Relaxed structures: CaMn2As2

In CaMn2As2, one As atom in 12 was replaced by P, Se or Te. All runs used one cell of 30 atoms, in which the atoms and the lattice relaxed.

CaMn2As2 (P-3m1), spin-polarized, relaxed in PBE0:
{"group": "P-3m1", "cell": {"a": 4.28, "c": 7.02}, "sites": [["As", "2d", "1/3", "2/3", 0.2549], ["Ca", "1a", 0, 0, 0], ["Mn", "2d", "1/3", "2/3", 0.624]]}

P substituting for As in CaMn2As2 (P-3m1), 1 in 12, spin-polarized, relaxed in r2SCAN:
{"group": "P31m", "cell": {"a": 7.297, "c": 13.906}, "sites": [["As", "1a", 0, 0, 0.8707], ["As", "2b", "1/3", "2/3", 0.371], ["As", "2b", "1/3", "2/3", 0.8707], ["As", "3c", 0, 0.3322, 0.1303], ["As", "3c", 0, 0.3336, 0.6284], ["Ca", "3c", 0, 0.6666, 0.0004], ["Ca", "3c", 0, 0.6702, 0.4985], ["Mn", "1a", 0, 0, 0.193], ["Mn", "1a", 0, 0, 0.6896], ["Mn", "2b", "1/3", "2/3", 0.1905], ["Mn", "2b", "1/3", "2/3", 0.6893], ["Mn", "3c", 0, 0.3266, 0.3117], ["Mn", "3c", 0, 0.3333, 0.8096], ["P", "1a", 0, 0, 0.3673]]}

P substituting for As in CaMn2As2 (P-3m1), 1 in 12, spin-polarized, relaxed in PBEsol:
{"group": "P31m", "cell": {"a": 6.985, "c": 13.667}, "sites": [["As", "1a", 0, 0, 0.133], ["As", "2b", "1/3", "2/3", 0.1327], ["As", "2b", "1/3", "2/3", 0.6329], ["As", "3c", 0, 0.6659, 0.3683], ["As", "3c", 0, 0.6684, 0.8656], ["Ca", "3c", 0, 0.3284, 0.5024], ["Ca", "3c", 0, 0.3336, 0.9993], ["Mn", "1a", 0, 0, 0.3069], ["Mn", "1a", 0, 0, 0.8023], ["Mn", "2b", "1/3", "2/3", 0.3067], ["Mn", "2b", "1/3", "2/3", 0.8059], ["Mn", "3c", 0, 0.6666, 0.1944], ["Mn", "3c", 0, 0.675, 0.6915], ["P", "1a", 0, 0, 0.637]]}

P substituting for As in CaMn2As2 (P-3m1), 1 in 12, spin-polarized, relaxed in r2SCAN+rVV10:
{"group": "P31m", "cell": {"a": 7.263, "c": 13.834}, "sites": [["As", "1a", 0, 0, 0.871], ["As", "2b", "1/3", "2/3", 0.3713], ["As", "2b", "1/3", "2/3", 0.871], ["As", "3c", 0, 0.3323, 0.13], ["As", "3c", 0, 0.3337, 0.628], ["Ca", "3c", 0, 0.6666, 0.0005], ["Ca", "3c", 0, 0.6703, 0.4985], ["Mn", "1a", 0, 0, 0.1929], ["Mn", "1a", 0, 0, 0.6896], ["Mn", "2b", "1/3", "2/3", 0.1905], ["Mn", "2b", "1/3", "2/3", 0.6894], ["Mn", "3c", 0, 0.3266, 0.3117], ["Mn", "3c", 0, 0.3333, 0.8096], ["P", "1a", 0, 0, 0.3677]]}

P substituting for As in CaMn2As2 (P-3m1), 1 in 12, spin-polarized, relaxed in HSE06:
{"group": "P31m", "cell": {"a": 7.397, "c": 14.007}, "sites": [["As", "1a", 0, 0, 0.1275], ["As", "2b", "1/3", "2/3", 0.1276], ["As", "2b", "1/3", "2/3", 0.6272], ["As", "3c", 0, 0.3326, 0.8716], ["As", "3c", 0, 0.3334, 0.3734], ["Ca", "3c", 0, 0.6666, 0.9996], ["Ca", "3c", 0, 0.6704, 0.5014], ["Mn", "1a", 0, 0, 0.3122], ["Mn", "1a", 0, 0, 0.8098], ["Mn", "2b", "1/3", "2/3", 0.3128], ["Mn", "2b", "1/3", "2/3", 0.8114], ["Mn", "3c", 0, 0.3272, 0.6864], ["Mn", "3c", 0, 0.3333, 0.1883], ["P", "1a", 0, 0, 0.6307]]}

P substituting for As in CaMn2As2 (P-3m1), 1 in 12, spin-polarized, relaxed in PBE0:
{"group": "P31m", "cell": {"a": 7.394, "c": 14.003}, "sites": [["As", "1a", 0, 0, 0.8725], ["As", "2b", "1/3", "2/3", 0.3729], ["As", "2b", "1/3", "2/3", 0.8724], ["As", "3c", 0, 0.3325, 0.1283], ["As", "3c", 0, 0.3334, 0.6266], ["Ca", "3c", 0, 0.6666, 0.0004], ["Ca", "3c", 0, 0.6704, 0.4986], ["Mn", "1a", 0, 0, 0.1903], ["Mn", "1a", 0, 0, 0.6879], ["Mn", "2b", "1/3", "2/3", 0.1887], ["Mn", "2b", "1/3", "2/3", 0.6873], ["Mn", "3c", 0, 0.3271, 0.3136], ["Mn", "3c", 0, 0.3333, 0.8116], ["P", "1a", 0, 0, 0.3693]]}

Se substituting for As in CaMn2As2 (P-3m1), 1 in 12, spin-polarized, relaxed in r2SCAN:
{"group": "P31m", "cell": {"a": 7.313, "c": 13.919}, "sites": [["As", "1a", 0, 0, 0.8708], ["As", "2b", "1/3", "2/3", 0.3716], ["As", "2b", "1/3", "2/3", 0.8704], ["As", "3c", 0, 0.3321, 0.6292], ["As", "3c", 0, 0.3332, 0.1296], ["Ca", "3c", 0, 0.6619, 0.5033], ["Ca", "3c", 0, 0.666, 0.9987], ["Mn", "1a", 0, 0, 0.186], ["Mn", "1a", 0, 0, 0.6903], ["Mn", "2b", "1/3", "2/3", 0.1893], ["Mn", "2b", "1/3", "2/3", 0.6899], ["Mn", "3c", 0, 0.3331, 0.8104], ["Mn", "3c", 0, 0.3432, 0.3089], ["Se", "1a", 0, 0, 0.3701]]}

Se substituting for As in CaMn2As2 (P-3m1), 1 in 12, spin-polarized, relaxed in PBEsol:
{"group": "P31m", "cell": {"a": 7.023, "c": 13.659}, "sites": [["As", "1a", 0, 0, 0.133], ["As", "2b", "1/3", "2/3", 0.1332], ["As", "2b", "1/3", "2/3", 0.6314], ["As", "3c", 0, 0.3322, 0.3676], ["As", "3c", 0, 0.3336, 0.8675], ["Ca", "3c", 0, 0.6633, 0.4984], ["Ca", "3c", 0, 0.6662, 0.0007], ["Mn", "1a", 0, 0, 0.3069], ["Mn", "1a", 0, 0, 0.807], ["Mn", "2b", "1/3", "2/3", 0.3072], ["Mn", "2b", "1/3", "2/3", 0.8062], ["Mn", "3c", 0, 0.3332, 0.1935], ["Mn", "3c", 0, 0.338, 0.694], ["Se", "1a", 0, 0, 0.6316]]}

Se substituting for As in CaMn2As2 (P-3m1), 1 in 12, spin-polarized, relaxed in r2SCAN+rVV10:
{"group": "P31m", "cell": {"a": 7.279, "c": 13.842}, "sites": [["As", "1a", 0, 0, 0.1286], ["As", "2b", "1/3", "2/3", 0.1291], ["As", "2b", "1/3", "2/3", 0.6279], ["As", "3c", 0, 0.6669, 0.8707], ["As", "3c", 0, 0.6681, 0.3712], ["Ca", "3c", 0, 0.334, 0.0012], ["Ca", "3c", 0, 0.3377, 0.4974], ["Mn", "1a", 0, 0, 0.3096], ["Mn", "1a", 0, 0, 0.8138], ["Mn", "2b", "1/3", "2/3", 0.3101], ["Mn", "2b", "1/3", "2/3", 0.8107], ["Mn", "3c", 0, 0.6573, 0.6909], ["Mn", "3c", 0, 0.667, 0.1897], ["Se", "1a", 0, 0, 0.6292]]}

Te substituting for As in CaMn2As2 (P-3m1), 1 in 12, spin-polarized, relaxed in r2SCAN:
{"group": "P31m", "cell": {"a": 7.353, "c": 14.002}, "sites": [["As", "1a", 0, 0, 0.1286], ["As", "2b", "1/3", "2/3", 0.1293], ["As", "2b", "1/3", "2/3", 0.6289], ["As", "3c", 0, 0.6648, 0.8723], ["As", "3c", 0, 0.6696, 0.3685], ["Ca", "3c", 0, 0.3343, 0.002], ["Ca", "3c", 0, 0.3469, 0.4932], ["Mn", "1a", 0, 0, 0.3084], ["Mn", "1a", 0, 0, 0.8214], ["Mn", "2b", "1/3", "2/3", 0.3087], ["Mn", "2b", "1/3", "2/3", 0.8121], ["Mn", "3c", 0, 0.6442, 0.6943], ["Mn", "3c", 0, 0.6672, 0.1883], ["Te", "1a", 0, 0, 0.6275]]}

Te substituting for As in CaMn2As2 (P-3m1), 1 in 12, spin-polarized, relaxed in PBEsol:
{"group": "P31m", "cell": {"a": 7.067, "c": 13.747}, "sites": [["As", "1a", 0, 0, 0.8676], ["As", "2b", "1/3", "2/3", 0.3687], ["As", "2b", "1/3", "2/3", 0.8671], ["As", "3c", 0, 0.33, 0.6348], ["As", "3c", 0, 0.336, 0.1301], ["Ca", "3c", 0, 0.6538, 0.5061], ["Ca", "3c", 0, 0.6667, 0.9983], ["Mn", "1a", 0, 0, 0.1836], ["Mn", "1a", 0, 0, 0.6949], ["Mn", "2b", "1/3", "2/3", 0.1933], ["Mn", "2b", "1/3", "2/3", 0.6941], ["Mn", "3c", 0, 0.333, 0.808], ["Mn", "3c", 0, 0.3528, 0.3022], ["Te", "1a", 0, 0, 0.3696]]}

Te substituting for As in CaMn2As2 (P-3m1), 1 in 12, spin-polarized, relaxed in r2SCAN+rVV10:
{"group": "P31m", "cell": {"a": 7.32, "c": 13.925}, "sites": [["As", "1a", 0, 0, 0.8718], ["As", "2b", "1/3", "2/3", 0.3717], ["As", "2b", "1/3", "2/3", 0.8711], ["As", "3c", 0, 0.6648, 0.1273], ["As", "3c", 0, 0.6694, 0.6312], ["Ca", "3c", 0, 0.334, 0.9981], ["Ca", "3c", 0, 0.3465, 0.5063], ["Mn", "1a", 0, 0, 0.1788], ["Mn", "1a", 0, 0, 0.6916], ["Mn", "2b", "1/3", "2/3", 0.1879], ["Mn", "2b", "1/3", "2/3", 0.6914], ["Mn", "3c", 0, 0.6441, 0.3057], ["Mn", "3c", 0, 0.6671, 0.8117], ["Te", "1a", 0, 0, 0.3727]]}
